Relaxed structures: ZrGe2Si3N8

One point defect at a time was put into ZrGe2Si3N8: Si-on-Ge antisite (site 1 of 2); Si-on-Ge antisite (site 2 of 2); Ge interstitial. The perfect cell has 28 atoms. Its lattice was held, and the atoms relaxed.

ZrGe2Si3N8 (Cc), relaxed in HSE06:
{"group": "Cc", "cell": {"a": 8.045, "b": 14.206, "c": 5.926, "beta": 91.5}, "sites": [["Ge", "4a", 0.0353, 0.1254, 0.495], ["Ge", "4a", 0.1692, 0.0845, 0.0016], ["N", "4a", 0.0178, 0.351, 0.8675], ["N", "4a", 0.1342, 0.1734, 0.7676], ["N", "4a", 0.1625, 0.1531, 0.2594], ["N", "4a", 0.1832, 0.4909, 0.267], ["N", "4a", 0.2775, 0.3435, 0.5626], ["N", "4a", 0.3493, 0.304, 0.0041], ["N", "4a", 0.3755, 0.022, 0.0231], ["N", "4a", 0.4918, 0.4991, 0.5114], ["Si", "4a", 0.1984, 0.2959, 0.8019], ["Si", "4a", 0.284, 0.4632, 0.527], ["Si", "4a", 0.4793, 0.0338, 0.2963], ["Zr", "4a", 0.3418, 0.2507, 0.3194]]}

ZrGe2Si3N8 (Cc), relaxed in r2SCAN+D3(BJ)-ATM:
{"group": "Cc", "cell": {"a": 8.039, "b": 14.199, "c": 5.918, "beta": 91.45}, "sites": [["Ge", "4a", 0.3306, 0.4157, 0.4997], ["Ge", "4a", 0.4649, 0.3745, 0.0055], ["N", "4a", 0.0084, 0.0008, 0.9895], ["N", "4a", 0.1242, 0.478, 0.4763], ["N", "4a", 0.1502, 0.1967, 0.4957], ["N", "4a", 0.223, 0.1561, 0.9362], ["N", "4a", 0.3169, 0.0097, 0.2341], ["N", "4a", 0.3392, 0.3467, 0.2428], ["N", "4a", 0.3644, 0.3266, 0.7338], ["N", "4a", 0.4815, 0.1487, 0.6296], ["Si", "4a", 0.0204, 0.4664, 0.2032], ["Si", "4a", 0.2161, 0.0367, 0.9737], ["Si", "4a", 0.3015, 0.2043, 0.6973], ["Zr", "4a", 0.1588, 0.2497, 0.1789]]}

A neutral Si-on-Ge antisite (site 1 of 2) in ZrGe2Si3N8 (Cc), 28-atom cell, relaxed in HSE06:
28
Lattice="0.076 0 -5.9251 -8.0443 0 0.1075 4.0222 7.1032 -0.0538" pbc="T T T"
N -0.006 0.033 -5.866
Ge -6.607 1.202 -5.828
N -5.123 4.318 -5.84
N -4.951 0.309 -5.727
Si -1.683 0.54 -5.75
N -1.755 2.251 -5.544
N 1.531 6.985 -4.355
N -6.691 2.18 -4.302
N -2.868 4.695 -4.227
Si -4.153 0.47 -4.106
Si -2.38 2.911 -4.091
Zr -5.252 3.563 -3.969
N -3.844 2.118 -3.69
Ge 0.341 1.745 -2.992
N -1.177 2.729 -2.917
Si -2.63 5.896 -2.882
N -3.99 7.03 -2.851
Si 2.344 6.575 -2.836
N -1.037 6.75 -2.828
N 2.264 4.876 -2.626
N -2.539 0.123 -1.359
N 1.105 2.46 -1.394
N -2.673 5 -1.414
Si 1.628 4.202 -1.195
Si -0.17 6.609 -1.22
Zr -1.264 3.551 -1.076
N 0.163 4.977 -0.79
Ge -3.708 5.346 0.04

A neutral Si-on-Ge antisite (site 1 of 2) in ZrGe2Si3N8 (Cc), 28-atom cell, relaxed in PBEsol:
28
Lattice="0.0747 0 -5.9374 -8.0588 0 0.1058 4.0294 7.1213 -0.0529" pbc="T T T"
N -0.01 0.031 -5.883
N -5.126 4.317 -5.851
Si -1.691 0.539 -5.766
Ge -6.622 1.203 -5.848
N -4.964 0.305 -5.737
N -1.754 2.256 -5.554
N 1.527 6.997 -4.369
N -6.701 2.193 -4.321
N -2.877 4.705 -4.234
Si -4.166 0.473 -4.113
Si -2.387 2.922 -4.098
Zr -5.261 3.573 -3.975
N -3.852 2.123 -3.685
Ge 0.341 1.751 -3.002
N -1.178 2.742 -2.919
Si -2.635 5.912 -2.893
N -3.999 7.048 -2.863
Si 2.345 6.596 -2.845
N -1.044 6.77 -2.833
N 2.277 4.891 -2.629
N -2.55 0.131 -1.369
N 1.102 2.471 -1.399
N -2.669 5.009 -1.421
Si 1.632 4.211 -1.195
Si -0.175 6.624 -1.223
Zr -1.263 3.559 -1.073
N 0.166 4.991 -0.778
Ge -3.711 5.356 0.038

A neutral Si-on-Ge antisite (site 1 of 2) in ZrGe2Si3N8 (Cc), 28-atom cell, relaxed in r2SCAN:
28
Lattice="0.0736 0 -5.9295 -8.0542 0 0.1042 4.0271 7.1149 -0.0521" pbc="T T T"
N -0.01 0.032 -5.874
Si -1.686 0.541 -5.757
Ge -6.616 1.201 -5.84
N -5.13 4.32 -5.848
N -4.956 0.308 -5.731
N -1.763 2.25 -5.544
N 1.532 6.993 -4.36
N -6.713 2.185 -4.318
N -2.866 4.705 -4.233
Si -4.156 0.469 -4.108
Si -2.386 2.919 -4.092
Zr -5.267 3.565 -3.969
N -3.847 2.118 -3.686
Ge 0.337 1.748 -2.995
N -1.18 2.737 -2.919
Si -2.633 5.908 -2.889
N -3.997 7.042 -2.859
Si 2.347 6.586 -2.84
N -1.037 6.76 -2.829
N 2.263 4.889 -2.623
N -2.541 0.128 -1.364
N 1.114 2.464 -1.401
N -2.686 5.009 -1.423
Si 1.63 4.206 -1.193
Si -0.166 6.622 -1.219
Zr -1.272 3.561 -1.071
N 0.167 4.989 -0.783
Ge -3.714 5.353 0.039

A neutral Si-on-Ge antisite (site 1 of 2) in ZrGe2Si3N8 (Cc), 28-atom cell, relaxed in r2SCAN+D3(BJ)-ATM:
28
Lattice="0.0733 0 -5.9176 -8.038 0 0.1038 4.019 7.0993 -0.0519" pbc="T T T"
N -0.01 0.031 -5.865
N -5.116 4.306 -5.835
N -4.947 0.308 -5.719
Si -1.684 0.539 -5.747
N -1.762 2.244 -5.531
N 1.528 6.973 -4.355
N -6.704 2.184 -4.315
N -2.858 4.695 -4.226
Si -4.149 0.467 -4.1
Si -2.382 2.913 -4.081
Zr -5.257 3.556 -3.958
N -3.84 2.112 -3.67
Ge 0.337 1.745 -2.991
N -1.176 2.734 -2.912
Si -2.627 5.895 -2.885
N -3.988 7.027 -2.855
Si 2.341 6.573 -2.836
N -1.036 6.745 -2.823
N 2.258 4.88 -2.615
N -2.538 0.133 -1.365
N 1.116 2.458 -1.402
N -2.681 4.996 -1.422
Si 1.627 4.196 -1.188
Si -0.166 6.608 -1.217
Zr -1.268 3.554 -1.065
N 0.169 4.98 -0.772
Ge -3.706 5.34 0.038
Ge -6.676 1.198 0.086

A neutral Si-on-Ge antisite (site 2 of 2) in ZrGe2Si3N8 (Cc), 28-atom cell, relaxed in HSE06:
28
Lattice="0.076 0 -5.9251 -8.0443 0 0.1075 4.0222 7.1032 -0.0538" pbc="T T T"
N 4.021 7.101 -5.903
Ge -6.629 1.202 -5.808
N -5.166 4.28 -5.83
N -4.954 0.321 -5.713
Si -1.665 0.53 -5.739
N -1.728 2.24 -5.558
N 1.535 6.987 -4.356
N -2.882 4.65 -4.287
N -6.723 2.124 -4.224
Si -4.132 0.487 -4.105
Si -2.352 2.903 -4.108
Zr -5.268 3.536 -3.952
N -3.82 2.129 -3.692
Si 0.325 1.789 -2.979
N -1.117 2.708 -2.957
N -0.014 0.08 -2.88
Ge -2.637 5.941 -2.914
Si 2.341 6.612 -2.825
N -0.96 6.794 -2.807
N 2.302 4.9 -2.62
N 1.074 2.44 -1.445
N -2.701 4.937 -1.397
N -2.534 0.129 -1.339
Si 1.613 4.197 -1.215
Si -0.154 6.622 -1.201
Zr -1.263 3.529 -1.103
N 0.15 4.973 -0.808
Ge -3.743 5.303 0.026

A neutral Si-on-Ge antisite (site 2 of 2) in ZrGe2Si3N8 (Cc), 28-atom cell, relaxed in PBEsol:
28
Lattice="0.0747 0 -5.9374 -8.0588 0 0.1058 4.0294 7.1213 -0.0529" pbc="T T T"
N 4.025 7.119 -5.917
Si -1.673 0.531 -5.755
Ge -6.64 1.205 -5.827
N -5.172 4.281 -5.841
N -4.967 0.317 -5.722
N -1.727 2.246 -5.569
N 1.532 6.998 -4.37
N -2.894 4.658 -4.298
N -6.729 2.132 -4.238
Si -4.146 0.491 -4.112
Si -2.358 2.914 -4.115
Zr -5.277 3.546 -3.957
N -3.826 2.134 -3.687
Si 0.328 1.796 -2.987
N -1.115 2.722 -2.963
N -0.017 0.084 -2.889
Ge -2.645 5.959 -2.926
Si 2.342 6.631 -2.833
N -0.965 6.816 -2.81
N 2.316 4.914 -2.623
N 1.075 2.45 -1.451
N -2.7 4.945 -1.407
N -2.545 0.136 -1.348
Si 1.616 4.204 -1.217
Si -0.16 6.636 -1.201
Zr -1.266 3.537 -1.104
N 0.151 4.984 -0.798
Ge -3.749 5.315 0.021

A neutral Si-on-Ge antisite (site 2 of 2) in ZrGe2Si3N8 (Cc), 28-atom cell, relaxed in r2SCAN:
28
Lattice="0.0736 0 -5.9295 -8.0542 0 0.1042 4.0271 7.1149 -0.0521" pbc="T T T"
N 4.022 7.113 -5.907
Ge -6.637 1.201 -5.82
N -5.173 4.283 -5.838
N -4.959 0.32 -5.716
Si -1.67 0.532 -5.747
N -1.736 2.24 -5.558
N 1.536 6.995 -4.361
N -2.88 4.659 -4.296
N -6.742 2.125 -4.236
Si -4.135 0.487 -4.107
Si -2.357 2.911 -4.109
Zr -5.282 3.538 -3.953
N -3.822 2.13 -3.688
Si 0.322 1.793 -2.982
N -1.118 2.715 -2.961
N -0.017 0.083 -2.884
Ge -2.641 5.955 -2.921
Si 2.343 6.622 -2.828
N -0.959 6.807 -2.806
N 2.301 4.911 -2.618
N 1.082 2.443 -1.453
N -2.715 4.946 -1.407
N -2.537 0.132 -1.343
Si 1.615 4.201 -1.214
Si -0.151 6.634 -1.199
Zr -1.273 3.539 -1.1
N 0.153 4.983 -0.801
Ge -3.749 5.312 0.024

A neutral Si-on-Ge antisite (site 2 of 2) in ZrGe2Si3N8 (Cc), 28-atom cell, relaxed in r2SCAN+D3(BJ)-ATM:
28
Lattice="0.0733 0 -5.9176 -8.038 0 0.1038 4.019 7.0993 -0.0519" pbc="T T T"
N 4.014 7.097 -5.898
Ge -6.623 1.199 -5.811
N -5.16 4.268 -5.825
N -4.95 0.321 -5.705
Si -1.667 0.529 -5.737
N -1.734 2.234 -5.545
N 1.532 6.974 -4.356
N -2.871 4.649 -4.29
N -6.731 2.123 -4.232
Si -4.128 0.485 -4.098
Si -2.352 2.906 -4.099
Zr -5.271 3.529 -3.941
N -3.813 2.124 -3.672
Si 0.322 1.79 -2.978
N -1.114 2.713 -2.954
N -0.017 0.083 -2.88
Ge -2.636 5.942 -2.918
Si 2.338 6.609 -2.824
N -0.958 6.791 -2.801
N 2.296 4.902 -2.61
N 1.083 2.437 -1.452
N -2.712 4.932 -1.408
N -2.534 0.137 -1.344
Si 1.611 4.191 -1.208
Si -0.152 6.62 -1.197
Zr -1.27 3.532 -1.095
N 0.154 4.974 -0.79
Ge -3.742 5.299 0.022

A neutral Ge interstitial in ZrGe2Si3N8 (Cc), 28-atom cell, relaxed in HSE06:
29
Lattice="0.076 0 -5.9251 -8.0443 0 0.1075 4.0222 7.1032 -0.0538" pbc="T T T"
N 3.994 7.097 -5.901
N -4.974 0.352 -5.757
Ge -6.646 1.19 -5.787
Si -1.689 0.515 -5.746
N -1.705 2.214 -5.492
Ge 0.303 4.859 -4.648
N 1.431 6.874 -4.39
N -3.003 4.636 -4.218
Si -4.254 0.528 -4.113
N -6.51 1.903 -4.149
Si -2.402 2.914 -4.076
Zr -5.289 3.618 -3.995
N -3.834 2.113 -3.7
Ge 0.326 1.757 -2.965
N -1.186 2.763 -2.9
Ge -2.649 5.912 -2.886
N 3.948 7.084 -2.909
Si 2.298 6.587 -2.796
N -1.027 6.859 -2.767
N 2.28 4.902 -2.59
N -2.563 0.179 -1.355
N 1.025 2.491 -1.326
N -2.59 4.977 -1.336
Si 1.672 4.181 -1.174
Si -0.192 6.699 -1.229
Zr -1.222 3.518 -1.032
N 0.223 5.048 -0.775
N -5.106 4.236 0.014
Ge -3.688 5.317 0.041

A neutral Ge interstitial in ZrGe2Si3N8 (Cc), 28-atom cell, relaxed in PBEsol:
29
Lattice="0.0747 0 -5.9374 -8.0588 0 0.1058 4.0294 7.1213 -0.0529" pbc="T T T"
N 3.997 7.114 -5.916
N -4.989 0.343 -5.772
Si -1.698 0.509 -5.76
Ge -6.661 1.192 -5.81
N -1.697 2.212 -5.5
Ge 0.278 4.865 -4.642
N 1.416 6.887 -4.404
N -6.471 1.875 -4.15
N -3.02 4.641 -4.23
Si -4.288 0.542 -4.123
Si -2.399 2.927 -4.088
Zr -5.287 3.627 -3.993
N -3.834 2.124 -3.693
Ge 0.336 1.766 -2.982
N -1.168 2.796 -2.916
Ge -2.66 5.926 -2.898
N 3.949 7.105 -2.919
Si 2.291 6.61 -2.81
N -1.03 6.871 -2.775
N 2.277 4.916 -2.598
N -2.576 0.189 -1.366
N 1.022 2.507 -1.33
N -2.586 4.976 -1.35
Si 1.667 4.194 -1.171
Si -0.197 6.713 -1.234
Zr -1.202 3.521 -1.025
N 0.22 5.068 -0.761
N -5.128 4.263 0.029
Ge -3.688 5.33 0.031

A neutral Ge interstitial in ZrGe2Si3N8 (Cc), 28-atom cell, relaxed in r2SCAN:
29
Lattice="0.0736 0 -5.9295 -8.0542 0 0.1042 4.0271 7.1149 -0.0521" pbc="T T T"
N 3.997 7.106 -5.906
N -4.977 0.353 -5.763
Si -1.689 0.518 -5.754
Ge -6.653 1.189 -5.801
N -1.715 2.213 -5.491
Ge 0.3 4.878 -4.653
N 1.439 6.885 -4.393
N -6.535 1.911 -4.166
N -3.004 4.639 -4.224
Si -4.255 0.519 -4.117
Si -2.414 2.913 -4.076
Zr -5.304 3.62 -3.992
N -3.844 2.107 -3.699
Ge 0.321 1.761 -2.971
N -1.195 2.764 -2.902
Ge -2.653 5.922 -2.891
N 3.953 7.096 -2.911
Si 2.306 6.6 -2.796
N -1.029 6.877 -2.766
N 2.285 4.917 -2.585
N -2.564 0.185 -1.36
N 1.031 2.498 -1.334
N -2.601 4.982 -1.343
Si 1.674 4.187 -1.175
Si -0.189 6.718 -1.231
Zr -1.223 3.524 -1.027
N 0.227 5.064 -0.772
N -5.114 4.239 0.013
Ge -3.695 5.322 0.04

A neutral Ge interstitial in ZrGe2Si3N8 (Cc), 28-atom cell, relaxed in r2SCAN+D3(BJ)-ATM:
29
Lattice="0.0733 0 -5.9176 -8.038 0 0.1038 4.019 7.0993 -0.0519" pbc="T T T"
N 3.987 7.089 -5.896
N -4.967 0.354 -5.753
Ge -6.64 1.185 -5.792
Si -1.688 0.516 -5.744
N -1.713 2.208 -5.477
Ge 0.297 4.868 -4.641
N 1.434 6.867 -4.386
N -6.519 1.904 -4.159
N -2.999 4.629 -4.215
Si -4.249 0.518 -4.109
Si -2.409 2.908 -4.064
Zr -5.293 3.611 -3.982
N -3.835 2.101 -3.681
Ge 0.321 1.759 -2.966
N -1.191 2.761 -2.895
Ge -2.648 5.91 -2.887
N 3.945 7.082 -2.907
Si 2.3 6.588 -2.793
N -1.03 6.863 -2.761
N 2.283 4.908 -2.578
N -2.56 0.191 -1.361
N 1.03 2.492 -1.333
N -2.596 4.97 -1.342
Si 1.672 4.176 -1.172
Si -0.189 6.705 -1.231
Zr -1.218 3.517 -1.021
N 0.229 5.056 -0.77
N -5.1 4.218 0.011
Ge -3.688 5.308 0.039
